Relaxed structures: Si4GeCSn2

In Si4GeCSn2, every Si atom was replaced by Ti or Pb. Each began in the structure of Si4GeCSn2, and the atoms and the lattice relaxed within its symmetry.

Si4GeCSn2 (Pm), relaxed in PBEsol:
{"group": "Pm", "cell": {"a": 6.727, "b": 3.874, "c": 6.775, "beta": 109.37}, "sites": [["C", "1a", 0.3999, 0, 0.1338], ["Ge", "1a", 0.8556, 0, 0.612], ["Si", "1a", 0.7047, 0, 0.2287], ["Si", "1b", 0.3971, 0.5, 0.6314], ["Si", "1b", 0.753, 0.5, 0.7559], ["Si", "1b", 0.8521, 0.5, 0.1195], ["Sn", "1a", 0.265, 0, 0.7854], ["Sn", "1b", 0.2727, 0.5, 0.2332]]}
